Computed properties of Ga2In2Se3Te3 (P2/m)

Ga2In2Se3Te3 was modelled from Bi2Sb2Se3Te3 (P2/m; itself made from Bi2Te3 by substitution) by replacing Bi by Ga, then replacing Sb by In.

We optimised the atoms and lattice with plane-wave r2SCAN+D3(BJ) in our DFT code, keeping the symmetry. For comparison we relaxed it with the hybrid HSE06+D3(BJ) (our DFT code), rVV10 (our DFT code) and LDA (VASP).

Computing times, on virtual CPUs of a shared AMD EPYC server
Method | k-points | One run
r2SCAN+D3(BJ) (our DFT code) | 5×8×3 | 1.8 min on 1 CPU
rVV10 (our DFT code) | 5×8×3 | 72 s on 1 CPU
LDA (VASP) | 5×8×3 | not given
r2SCAN (our DFT code) | 5×8×3 | 79 s on 1 CPU
HSE06+D3(BJ) (our DFT code) | 5×8×3 | 2.4 min on 6 CPUs
One run is the wall time to compute the 10-atom cell from scratch, at fixed geometry with those k-points, plus any analysis of its bands, orbitals and charges, which differs between methods.

A machine-learned potential finds that this structure, once disturbed, distorts and gains at least 32 meV per atom. HSE06+D3(BJ) (our DFT code): In tests on layered crystals, this functional made a layer's own lattice about 1% too small, and put the layers about 3% too close. HSE06+D3(BJ) tends to make a metal's bands too wide and its moments too large, so a GGA is often nearer to measurement. The density of states is a broadened average over interpolated bands, and can be 20% or more from the value at the Fermi level itself.

Monoclinic, P2/m (No. 10), with a = 7.098 Å, b = 3.892 Å, c = 9.863 Å, β = 99.3°
Se 2n (0.281, 1/2, 0.331), 1e (1/2, 1/2, 0)
In 2m (0.411, 0, 0.183)
Te 2m (0.210, 0, 0.656), 1a (0, 0, 0)
Ga 2n (0.052, 1/2, 0.784)

At 0 K, rVV10 finds it unstable, with imaginary vibration at the zone centre (down to 100i cm⁻¹).

Property | r2SCAN+D3(BJ) | HSE06+D3(BJ) | rVV10 | LDA
Formation energy (eV/atom) | −0.429 | −0.413 | −0.296 | −0.311
Volume per atom (Å³) | 26.89 | 25.02 | 27.71 | 24.80
Bulk modulus (GPa) | 32 | n/a | 38 | n/a
Density of states at E_F (states/eV per atom) | 0.24 | 0.18 | 0.36 | 0.30
Shear modulus (GPa) | 18 | n/a | 16 | n/a
Highest phonon at Γ (cm⁻¹) | n/a | n/a | 187 | n/a

It has no band gap in r2SCAN+D3(BJ), and the states at the Fermi level are mainly Te p and Se p. It has none in HSE06+D3(BJ) either.